Tetragonal Mn2VP2O9 from first principles

The starting structure is that of Zn2VP2O9 (I4cm), with Zn replaced by Mn.

Method
VASP relaxed the atoms and the lattice in PBE+U, with PBE PAW potentials (O, P, V_pv, Mn_pv), a 520 eV cutoff, Gaussian smearing of 0.05 eV, U = 3.25 eV on V d, U = 3.9 eV on Mn d and 4×4×4 k-points along the computed cell's own vectors. r2SCAN was run once at that geometry, with no U, from the same starting spins. The spins are collinear and spin–orbit coupling is left out, so no moment has an orbital part. An atom's moment is the part within a sphere round it, so the atoms' moments needn't add up to the cell's. In a test, such moments on V to Ni lay typically 0.2 to 0.4 μB from measured ordered moments. In a test, a search of spin orders like the one below ended with antiparallel spins for three in four known antiferromagnets, and with parallel ones for seven in eight ferromagnets.

Computing times, on virtual CPUs of a shared server
Method | k-points | Work | Runs | Total CPU time
PBE+U (VASP) | 4×4×4 | 1 cell of 28 atoms, relaxed | 7 | 5.8 h
r2SCAN (VASP) | 4×4×4 | 1 cell of 28 atoms, fixed geometry | 1 | 3.5 h
A total includes any relaxation, mostly from another method's geometry, and further runs for band edges, spin states, other properties or references, whose cells and meshes can differ.

The PBE+U formation energy is against the pure elements, each relaxed by the same method but with no U on V or Mn. It includes the fitted corrections of Wang et al. (2021) that the Materials Project uses: −0.687 eV for each O, −1.700 eV for each V and −1.668 eV for each Mn. In a test on known compounds, such values lay typically 0.05 eV per atom from measured enthalpies, and over 0.18 in one case of ten. It doesn't show whether the crystal is stable against other compounds.

Results
Property | Method and value
Net spin moment of the 28-atom cell | PBE+U gives 0.00 μB, r2SCAN gives 0.00 μB
Formation energy | PBE+U gives −2.556 eV/atom
Volume | PBE+U gives 14.38 Å³ per atom

In PBE+U the state given has antiparallel spins that cancel, and a gap at the computed k-points. Its spins started with sizes of 3 μB on V and 5 μB on Mn. The crystal was first relaxed from a start with parallel spins, and two other patterns of signs were then tried at that geometry. The lower lay 7 meV per atom of Mn or V below the first state, so it was relaxed in its turn and is the one given. The first had parallel spins, with a net moment of 22.00 μB for this cell. So small a difference leaves the true order open. The relaxation kept the symmetry of the atoms and their starting spins. Any distortions of under 0.02 Å were then averaged out.

Structure
The crystal is tetragonal (I4cm). Its 28-atom cell in extended XYZ format, in Å:
28
Lattice="-4.5483 4.5483 4.865 4.5483 -4.5483 4.865 4.5483 4.5483 -4.865" pbc="T T T"
O 0 0 0.653
O -0.959 3.589 2.619
O 3.007 3.281 3.407
O 1.267 1.541 3.407
O 3.007 5.815 -1.458
O 0 0 5.518
O 3.281 3.007 -1.458
O 3.197 1.351 5.104
O 5.507 -0.959 2.619
O -3.007 5.815 3.407
O -1.351 3.197 5.104
O 3.281 -3.007 3.407
O 1.541 -1.267 3.407
O 0.959 5.507 2.619
O 5.815 3.007 3.407
O 3.589 0.959 2.619
O 1.351 3.197 0.239
O 5.899 1.351 0.239
P 6.29 1.742 -1.16
P 2.806 1.742 3.705
P 1.742 2.806 -1.16
P -1.742 2.806 3.705
V 0 0 3.897
V 0 0 8.762
Mn -1.121 5.669 2.215
Mn 3.428 -1.121 2.215
Mn 5.669 1.121 2.215
Mn 1.121 3.428 2.215

Spin moments in μB, in the same order of atoms:
PBE+U: 0.14 0.00 −0.01 −0.02 −0.01 −0.14 0.01 0.02 0.00 0.01 0.02 0.02 0.01 0.00 −0.01 0.00 −0.02 −0.02 0.00 0.00 0.00 0.00 1.10 −1.10 4.62 4.62 −4.62 −4.62
r2SCAN: 0.16 0.00 −0.02 −0.02 −0.02 −0.16 0.03 0.03 0.00 0.02 0.03 0.02 0.02 0.00 −0.03 0.00 −0.03 −0.03 −0.01 0.01 −0.01 0.01 1.09 −1.09 4.55 4.55 −4.55 −4.55